Tetragonal RbBr2F from first principles

RbBr2F was derived from CsBr2Cl (P4/mmm; itself made from CsBr2F by substitution) by replacing Cs by Rb, then replacing Cl by F.

Method
VASP relaxed the cell in PBEsol, with PBE PAW potentials (F, Br, Rb_sv), a 520 eV cutoff, Gaussian smearing of 0.02 eV. That geometry also served for TPSS (Quantum ESPRESSO). A copy was also relaxed with the machine-learned potential PET-MAD-S 1.6.

Computing times, on virtual CPUs of a shared server
Method | k-points | One run
PBEsol (VASP) | 7×7×4 | not given
TPSS (Quantum ESPRESSO) | 7×7×4 | 8.5 min on 2 CPUs
PET-MAD-S 1.6 | n/a | under 1 s on 1 CPU
One run is the wall time to compute the 4-atom cell from scratch, at fixed geometry with those k-points, plus any analysis of its bands, orbitals and charges, which differs between methods.

The formation energy's elemental references include the Br2 molecule.

Structure
data_RbBr2F
_symmetry_space_group_name_H-M 'P4/mmm'
_symmetry_Int_Tables_number 123
_cell_length_a 4.024
_cell_length_b 4.024
_cell_length_c 7.237
_cell_angle_alpha 90
_cell_angle_beta 90
_cell_angle_gamma 90
loop_
_atom_site_label
_atom_site_fract_x
_atom_site_fract_y
_atom_site_fract_z
F1 0.5 0.5 0
Br1 0.5 0.5 0.3365
Rb1 0 0 0

Rb has 4 F at 2.85 Å.

Properties
Property | Method and value
Band gap (eV) | PBEsol gives 1.45, TPSS gives 1.80
Formation energy (eV/atom) | PBEsol gives −1.475, PET-MAD-S 1.6 gives −1.590
Volume per atom (Å³) | PBEsol gives 29.30, PET-MAD-S 1.6 gives 29.94
Bulk modulus (GPa) | PET-MAD-S 1.6 gives 21
Harmonic-mean electron mass (m_e) | PBEsol gives 0.354, TPSS gives 0.381
Harmonic-mean hole mass (m_e) | PBEsol gives 1.64, TPSS gives 1.68

In PBEsol the gap is indirect; the valence edge is mainly Br p; the conduction edge is mainly Br p.

Stability
At 0 K, PBEsol finds almost no stiffness against one strain.